Relaxed structures: PdNiSi2

The amount of Ga in PdNiSi2 was varied, by putting it in place of one Si atom (8-fold site) in cells of 32, 16 and 8 atoms. In each cell the atoms and the lattice relaxed.

Ga substituting for Si (8-fold site) in PdNiSi2 (P21/m), 6.25% Ga, relaxed in PBE:
32
Lattice="-5.4265 0 -5.9296 5.4717 0 -5.9713 5.4491 -6.7883 -0.0209" pbc="T T T"
Ni 0.004 -0.86 -10.766
Pd 2.755 -4.243 -10.112
Si 6.352 -5.938 -9.42
Si 0.93 -2.545 -9.398
Si 4.596 -4.243 -8.475
Si -0.846 -0.862 -8.467
Pd 8.189 -5.973 -7.788
Pd 2.779 -5.941 -7.772
Pd 2.779 -2.544 -7.772
Ni 5.505 -5.953 -7.106
Ni 5.505 -2.532 -7.106
Ni 0.1 -2.455 -7.035
Si 7.102 -4.243 -6.459
Si 1.608 -4.243 -6.434
Si -3.785 -0.853 -6.361
Si 1.665 -0.844 -6.382
Si 9.301 -5.953 -5.546
Si 3.859 -5.918 -5.508
Si 3.859 -2.567 -5.508
Si -1.597 -2.533 -5.504
Ni 5.464 -4.243 -4.885
Ni -0.039 -4.243 -4.833
Ni -0.019 -0.837 -4.816
Pd 2.671 -4.243 -4.188
Pd 2.726 -0.858 -4.147
Pd -2.723 -0.839 -4.126
Si 6.357 -5.94 -3.468
Si 0.88 -2.547 -3.449
Ga 4.554 -4.243 -2.478
Si -0.868 -0.835 -2.517
Pd 2.718 -2.512 -1.817
Ni 5.527 -6.03 -1.105

Ga substituting for Si (8-fold site) in PdNiSi2 (P21/m), 12.5% Ga, relaxed in PBE:
16
Lattice="-5.4997 3.3483 0.0218 5.4997 3.3483 -0.0218 0.0236 -3.3483 -6.0036" pbc="T T T"
Si 3.897 0.794 -5.586
Si -1.603 0.88 -5.564
Ni -0.045 -0.837 -4.876
Ni 0.036 2.511 -4.884
Pd -2.803 2.511 -4.191
Pd 2.771 2.511 -4.215
Si 0.913 0.83 -3.469
Si 0.913 4.193 -3.469
Si -0.894 -0.837 -2.567
Ga -0.913 2.511 -2.479
Pd -2.752 0.768 -1.811
Pd 2.748 0.906 -1.832
Ni 0.07 0.708 -1.102
Ni 0.07 4.314 -1.102
Si 1.558 2.511 -0.453
Si -3.777 2.511 -0.429

Ga substituting for Si (8-fold site) in PdNiSi2 (P21/m), 25% Ga, relaxed in PBE:
8
Lattice="0 -3.2836 0 -5.5754 0 0.0261 0.0282 0 -6.0949" pbc="T T T"
Si -1.615 -2.463 -5.677
Ni 0.014 -0.821 -4.974
Pd -2.81 -0.821 -4.28
Si -4.629 -2.463 -3.491
Ga -0.933 -0.821 -2.572
Pd -2.825 -2.463 -1.827
Ni -5.48 -2.463 -1.042
Si -3.91 -0.821 -0.411
